Computed properties of YTiInAl (P4mm)

This crystal was built from YScInAl (P4mm) by replacing Sc by Ti.

Structure relaxed by r2SCAN in our DFT code. Relaxed separately: the hybrid HSE06 (our DFT code), PBEsol (our DFT code) and LDA (VASP).

Computing times, on virtual CPUs of a shared Intel Xeon server
Method | k-points | One run
r2SCAN (our DFT code) | 11×11×6 | 1.8 min on 2 CPUs
r2SCAN (GPAW) | 11×11×6 | not given
PBEsol (our DFT code) | 11×11×6 | 1.9 min on 1 CPU
LDA (VASP) | 11×11×6 | not given
r2SCAN+SOC (VASP) | 11×11×6 | not given
r2SCAN+D3(BJ)-ATM (our DFT code) | 11×11×6 | 2 min on 1 CPU
MS-B86bl (VASP) | 11×11×6 | not given
HSE06 (our DFT code) | 9×9×5 | 3.3 min on 4 CPUs
PBEsol+DMFT (w2dynamics) | 14×14×8 | not given
One run is the wall time to compute the 4-atom cell from scratch, at fixed geometry with those k-points, plus any analysis of its bands, orbitals and charges, which differs between methods. DMFT's k-points and times are for primitive cells, which can have fewer atoms, and one run covers its bands and all the iterations of its loop.

A machine-learned potential finds that this structure, once disturbed, distorts and gains at least 24 meV per atom. r2SCAN tends to overstate a metal's moments. HSE06 tends to make a metal's bands too wide and its moments too large, so a GGA is often nearer to measurement. The density of states is a broadened average over interpolated bands, and can be 20% or more from the value at the Fermi level itself. Bulk YTiInAl was computed with parallel spins. At its relaxed geometry under PBEsol, the lower of two antiparallel starts ends about 15 meV per magnetic atom lower, so the moment, gap and stability given are not the ground state's. That test may not hold for r2SCAN, which finds much larger moments.

The crystal is tetragonal, P4mm (No. 99), with a = 3.538 Å, c = 6.838 Å. Its sites are Al 1b (1/2, 1/2, 0.281); Ti 1a (0, 0, 0.470); Y 1a (0, 0, 0.999); In 1b (1/2, 1/2, 0.701).

At 0 K, PBEsol finds it unstable against strain.

Property | r2SCAN | HSE06 | PBEsol | LDA
Formation energy (eV/atom) | −0.356 | −0.373 | −0.292 | −0.311
Spin moment per atom (μB) | 0.26 | 0.26 | 0.19 | 0.10
Volume per atom (Å³) | 21.40 | 21.49 | 20.61 | 19.94
Bulk modulus (GPa) | n/a | 75 | n/a | n/a
Density of states at E_F (states/eV per atom) | 0.47 | 0.33 | 0.79 | 0.96
Highest phonon at Γ (cm⁻¹) | n/a | 252 | 261 | n/a

It has no band gap in r2SCAN, and the states at the Fermi level are mainly Ti d and Y d. It has none in HSE06 either. The machine-learned potential SevenNet-0 has no result, as it relaxes the crystal to another structure. Dynamical mean-field theory (PBEsol+DMFT in w2dynamics; U = 3.7 eV and J = 0.57 eV on Ti d) describes the paramagnet at 600 K. Such results depend on U and J. The paramagnet is a metal whose quasiparticles are damped, so its mass enhancement is rough. It has a mass enhancement of 1.6 and no large unscreened d moment.